Relaxed structures: MgV2ZrO6

In MgV2ZrO6, the spins of the V atoms were started parallel, alternating in sign from one plane of V to the next, or absent. The atoms, the lattice and the sizes of the moments relaxed in each state.

MgV2ZrO6 (R3), spins ferromagnetic, relaxed in PBEsol (VASP):
{"group": "R3", "cell": {"a": 5.139, "c": 13.794}, "sites": [["Mg", "3a", 0, 0, 0.0007], ["O", "9b", 0.0437, 0.6909, 0.277], ["O", "9b", 0.0463, 0.3522, 0.7775], ["V", "3a", 0, 0, 0.208], ["V", "3a", 0, 0, 0.7036], ["Zr", "3a", 0, 0, 0.4974]]}

MgV2ZrO6 (R3), spins ferromagnetic, relaxed in WC (GPAW):
{"group": "R3", "cell": {"a": 5.146, "c": 13.828}, "sites": [["Mg", "3a", 0, 0, 0.9993], ["O", "9b", 0.0193, 0.377, 0.5558], ["O", "9b", 0.0202, 0.6433, 0.0566], ["V", "3a", 0, 0, 0.2962], ["V", "3a", 0, 0, 0.792], ["Zr", "3a", 0, 0, 0.5022]]}

MgV2ZrO6 (R3), spins alternating (0001) planes, relaxed in r2SCAN (VASP):
{"group": "R3", "cell": {"a": 5.17, "c": 13.845}, "sites": [["Mg", "3a", 0, 0, 0.9985], ["O", "9b", 0.0205, 0.6456, 0.0569], ["O", "9b", 0.0221, 0.3787, 0.5565], ["V", "3a", 0, 0, 0.2952], ["V", "3a", 0, 0, 0.7914], ["Zr", "3a", 0, 0, 0.5017]]}

MgV2ZrO6 (R3), spins alternating (0001) planes, relaxed in PBEsol (VASP):
{"group": "R3", "cell": {"a": 5.128, "c": 13.758}, "sites": [["Mg", "3a", 0, 0, 0.0009], ["O", "9b", 0.0433, 0.6932, 0.2771], ["O", "9b", 0.0493, 0.3525, 0.7769], ["V", "3a", 0, 0, 0.2076], ["V", "3a", 0, 0, 0.7039], ["Zr", "3a", 0, 0, 0.4988]]}

MgV2ZrO6 (started in R3), spins alternating (10-10) planes, relaxed in r2SCAN (VASP):
20
Lattice="5.1675 0.0238 0.011 0.015 4.6782 -3.0516 0.0335 4.5609 5.9208" pbc="T T T"
O 0.692 3.111 -1.625
Zr 2.626 2.379 -1.533
O 4.326 5.492 -1.376
O 1.883 0.8 -0.094
O 1.553 5.419 -0.141
V 5.184 4.126 -0.048
O 3.474 3.133 0.16
O 4.489 5.434 1.346
O 1.067 3.099 1.385
Mg 2.591 4.616 1.43
V 2.594 1.72 1.456
O 0.92 7.744 1.586
O 3.681 7.724 2.828
Zr 0.053 2.31 2.948
O 3.286 3.067 2.866
V 5.201 6.352 2.895
Mg 5.2 9.246 2.869
O 1.746 5.425 3.102
V 2.611 4.056 4.433
O 4.14 5.367 4.353

MgV2ZrO6 (started in R3), spins alternating (10-10) planes, relaxed in PBEsol (VASP):
20
Lattice="5.1446 0.005 0.0003 0.0044 4.6352 -3.0132 0.0049 4.5165 5.8426" pbc="T T T"
O 0.652 3.091 -1.601
O 4.274 5.393 -1.351
O 1.562 5.372 -0.178
O 1.901 0.785 -0.082
V 5.146 4.086 -0.047
O 3.455 3.065 0.177
O 1.032 3.07 1.308
O 4.478 5.364 1.333
Mg 2.57 4.566 1.404
V 2.565 1.715 1.46
O 0.887 7.638 1.591
O 3.609 7.648 2.723
O 3.225 3.034 2.827
Mg 5.147 9.144 2.819
Zr 0.029 2.28 2.893
V 5.142 6.294 2.874
O 1.702 5.331 3.077
O 4.134 5.315 4.25
Zr 2.605 6.859 4.308
V 2.574 4.024 4.381

MgV2ZrO6 (R3), no spin, relaxed in r2SCAN (VASP):
{"group": "R3", "cell": {"a": 5.121, "c": 13.734}, "sites": [["Mg", "3a", 0, 0, 0.9977], ["O", "9b", 0.0113, 0.638, 0.0557], ["O", "9b", 0.0178, 0.3849, 0.5571], ["V", "3a", 0, 0, 0.2976], ["V", "3a", 0, 0, 0.793], ["Zr", "3a", 0, 0, 0.5]]}

MgV2ZrO6 (R3), no spin, relaxed in PBEsol (VASP):
{"group": "R3", "cell": {"a": 5.098, "c": 13.69}, "sites": [["Mg", "3a", 0, 0, 0.9987], ["O", "9b", 0.0113, 0.6354, 0.0556], ["O", "9b", 0.017, 0.3872, 0.5569], ["V", "3a", 0, 0, 0.2971], ["V", "3a", 0, 0, 0.7935], ["Zr", "3a", 0, 0, 0.5]]}

MgV2ZrO6 (R3), no spin, relaxed in WC (GPAW):
{"group": "R3", "cell": {"a": 5.105, "c": 13.724}, "sites": [["Mg", "3a", 0, 0, 0.9986], ["O", "9b", 0.0123, 0.6364, 0.0559], ["O", "9b", 0.0174, 0.3841, 0.5569], ["V", "3a", 0, 0, 0.2969], ["V", "3a", 0, 0, 0.7933], ["Zr", "3a", 0, 0, 0.4996]]}
